Relaxed structures: BaOsGeO6

Shear strain was applied to BaOsGeO6 between [1-100] and [11-20]. The strain is the decrease of the right angle between them, in hundredths of a radian. Indices refer to the conventional cell of the ordered crystal (P312). Only the atoms relaxed in the strained cells.

BaOsGeO6 (P312), relaxed in HSE06 (VASP):
{"group": "P312", "cell": {"a": 5.17, "c": 5.619}, "sites": [["Ba", "1a", 0, 0, 0], ["Ge", "1d", "1/3", "2/3", 0.5], ["O", "6l", 0.0023, 0.4215, 0.3035], ["Os", "1f", "2/3", "1/3", 0.5]]}

BaOsGeO6 (P312), relaxed in MS-B86bl (VASP):
{"group": "P312", "cell": {"a": 5.21, "c": 5.707}, "sites": [["Ba", "1a", 0, 0, 0], ["Ge", "1d", "1/3", "2/3", 0.5], ["O", "6l", 0.0015, 0.4167, 0.3048], ["Os", "1f", "2/3", "1/3", 0.5]]}

BaOsGeO6 (P312), +1.2% shear strain between [1-100] and [11-20], relaxed in HSE06 (VASP):
9
Lattice="4.4929 2.6119 0 -4.4619 2.5582 0 0 0 5.6194" pbc="T T T"
Ba 0 0.002 0
O -1.87 1.082 1.707
O 0.003 2.995 1.704
O -2.568 3.65 1.705
Ge -1.477 2.571 2.81
Os 1.507 2.6 2.81
O -2.58 1.493 3.914
O 0.007 2.173 3.914
O -1.853 4.06 3.915

BaOsGeO6 (P312), +1.2% shear strain between [1-100] and [11-20], relaxed in PBEsol (GPAW):
9
Lattice="4.4845 2.607 0 -4.4535 2.5534 0 0 0 5.6143" pbc="T T T"
Ba 0 0.004 0
O 1.826 1.073 1.707
O 0.024 3.053 1.707
O 2.663 3.639 1.708
Ge -1.474 2.566 2.807
Os 1.505 2.597 2.807
O 2.649 1.548 3.908
O 0.024 2.105 3.907
O 1.844 4.112 3.907

BaOsGeO6 (P312), +1.2% shear strain between [1-100] and [11-20], relaxed in r2SCAN (VASP):
9
Lattice="4.4999 2.616 0 -4.4688 2.5622 0 0 0 5.6145" pbc="T T T"
Ba 0 0.002 0
O -1.855 1.074 1.698
O 0.002 3.02 1.696
O -2.59 3.644 1.697
Ge -1.479 2.575 2.807
Os 1.51 2.604 2.807
O -2.601 1.507 3.917
O 0.006 2.155 3.917
O -1.837 4.076 3.918

BaOsGeO6 (P312), +1.2% shear strain between [1-100] and [11-20], relaxed in MS-B86bl (VASP):
9
Lattice="4.5276 2.6321 0 -4.4963 2.5779 0 0 0 5.7073" pbc="T T T"
Ba 0.001 0.003 0
O -1.864 1.074 1.742
O 0.008 3.042 1.738
O -2.609 3.668 1.739
Ge -1.489 2.592 2.854
Os 1.519 2.62 2.854
O -2.625 1.514 3.967
O 0.009 2.166 3.967
O -1.849 4.106 3.969

BaOsGeO6 (P312), +2.4% shear strain between [1-100] and [11-20], relaxed in HSE06 (VASP):
9
Lattice="4.5084 2.6388 0 -4.4464 2.5313 0 0 0 5.6194" pbc="T T T"
Ba 0 0.004 0
O -1.865 1.068 1.707
O 0.016 2.995 1.704
O -2.547 3.637 1.705
Ge -1.462 2.557 2.81
Os 1.523 2.614 2.81
O -2.57 1.48 3.914
O 0.025 2.171 3.913
O -1.828 4.046 3.916

BaOsGeO6 (P312), +2.4% shear strain between [1-100] and [11-20], relaxed in PBEsol (GPAW):
9
Lattice="4.4999 2.6338 0 -4.438 2.5265 0 0 0 5.6143" pbc="T T T"
Ba 0.001 0.007 0
O 1.832 1.084 1.707
O 0.039 3.054 1.707
O 2.687 3.651 1.709
Ge -1.459 2.552 2.807
Os 1.521 2.613 2.807
O 2.658 1.561 3.907
O 0.04 2.102 3.905
O 1.867 4.125 3.907

BaOsGeO6 (P312), +2.4% shear strain between [1-100] and [11-20], relaxed in r2SCAN (VASP):
9
Lattice="4.5155 2.6429 0 -4.4533 2.5352 0 0 0 5.6145" pbc="T T T"
Ba 0.001 0.004 0
O -1.849 1.06 1.699
O 0.016 3.021 1.696
O -2.57 3.629 1.698
Ge -1.464 2.561 2.807
Os 1.526 2.62 2.807
O -2.591 1.494 3.917
O 0.023 2.153 3.916
O -1.811 4.063 3.918

BaOsGeO6 (P312), +2.4% shear strain between [1-100] and [11-20], relaxed in MS-B86bl (VASP):
9
Lattice="4.5432 2.6591 0 -4.4807 2.5508 0 0 0 5.7073" pbc="T T T"
Ba 0.001 0.005 0
O -1.858 1.06 1.742
O 0.023 3.043 1.737
O -2.587 3.654 1.739
Ge -1.474 2.58 2.854
Os 1.535 2.636 2.854
O -2.615 1.499 3.969
O 0.026 2.162 3.964
O -1.825 4.092 3.97

BaOsGeO6 (P312), +3.6% shear strain between [1-100] and [11-20], relaxed in HSE06 (VASP):
9
Lattice="4.5239 2.6656 0 -4.4309 2.5044 0 0 0 5.6194" pbc="T T T"
Ba 0 0.006 0
O -1.858 1.054 1.708
O 0.03 2.996 1.705
O -2.526 3.623 1.705
Ge -1.446 2.544 2.81
Os 1.539 2.629 2.81
O -2.56 1.466 3.914
O 0.042 2.168 3.911
O -1.803 4.033 3.916

BaOsGeO6 (P312), +3.6% shear strain between [1-100] and [11-20], relaxed in PBEsol (GPAW):
9
Lattice="4.5154 2.6606 0 -4.4225 2.4997 0 0 0 5.6143" pbc="T T T"
Ba 0.002 0.01 0
O 1.837 1.095 1.707
O 0.054 3.055 1.708
O 2.709 3.663 1.71
Ge -1.444 2.538 2.807
Os 1.536 2.629 2.807
O 2.668 1.575 3.907
O 0.056 2.099 3.904
O 1.891 4.138 3.907

BaOsGeO6 (P312), +3.6% shear strain between [1-100] and [11-20], relaxed in r2SCAN (VASP):
9
Lattice="4.531 2.6698 0 -4.4378 2.5083 0 0 0 5.6145" pbc="T T T"
Ba 0.001 0.006 0
O -1.842 1.046 1.699
O 0.029 3.022 1.697
O -2.55 3.615 1.698
Ge -1.449 2.547 2.807
Os 1.541 2.635 2.807
O -2.581 1.48 3.918
O 0.041 2.15 3.914
O -1.786 4.05 3.918

BaOsGeO6 (P312), +3.6% shear strain between [1-100] and [11-20], relaxed in MS-B86bl (VASP):
9
Lattice="4.5588 2.6862 0 -4.4651 2.5238 0 0 0 5.7073" pbc="T T T"
Ba -0.002 0.009 0
O -1.85 1.046 1.744
O 0.038 3.045 1.736
O -2.565 3.64 1.74
Ge -1.454 2.566 2.854
Os 1.551 2.651 2.854
O -2.608 1.485 3.968
O 0.042 2.159 3.963
O -1.802 4.077 3.972
